Computed properties of Na5Mg (P-62m)

This crystal was built from Na (P63/mmc) by replacing 16.7% of the Na by Mg in an ordered pattern.

Method
Structure relaxed by PBEsol in the program VASP. Relaxed separately: the machine-learned potential PET-OMAD-S.

Computing times, on virtual CPUs of a shared server
Method | k-points | One run
PBEsol (VASP) | 6×7×7 | 69 s on 1 CPU
r2SCAN (VASP) | 6×7×7 | 5.3 min on 2 CPUs
PET-OMAD-S | n/a | under 1 s on 1 CPU
One run is the wall time to compute the 6-atom cell from scratch, at fixed geometry with those k-points, plus any analysis of its bands, orbitals and charges, which differs between methods.

The thermal expansion is from quasi-harmonic theory to first order, for the perfect crystal. Against 85 measured crystals, PBEsol's mean coefficient was typically 8% off in insulators and 12% in metals, mostly too low, and one time in ten a quarter off or more. The phonons were computed in supercells, with k-meshes of their own and a smearing of 0.3 eV. The learned potential's expansion is only a rough guide: typically 10% off PBEsol's, and at times a third or more. A metal's electrons add a small part, which the learned potential leaves out. The heat capacity is that of harmonic phonons and any free electrons at the static lattice, with the work of expansion. Against 97 measured crystals, PBEsol's heat capacity was typically 1.5% off, and one time in ten 5% or more.

Structure
{"space_group": "P-62m (No. 189)", "abc_angstrom": [6.191, 6.191, 5.86], "angles": [90, 90, 120], "sites": [["Mg", "1a", 0, 0, 0], ["Na", "2c", 0.3333, 0.6667, 0], ["Na", "3g", 0, 0.3209, 0.5]]}

Properties
Property | Method and value
Formation energy (eV/atom) | PBEsol gives 0.061, PET-OMAD-S gives 0.057
Volume per atom (Å³) | PBEsol gives 32.42, PET-OMAD-S gives 32.97
Mean linear thermal expansion coefficient at 300 K (10⁻⁶/K) | PBEsol gives 48.1, PET-OMAD-S gives 47.1
Heat capacity at constant pressure at 300 K (J/(K·mol of atoms)) | PBEsol gives 26.0, PET-OMAD-S gives 25.6

It has no band gap in PBEsol, and the states at the Fermi level are mainly Na s and Na p.

Stability
At 0 K, PBEsol finds no imaginary vibration at the zone centre. In PBEsol it is unstable against its elements.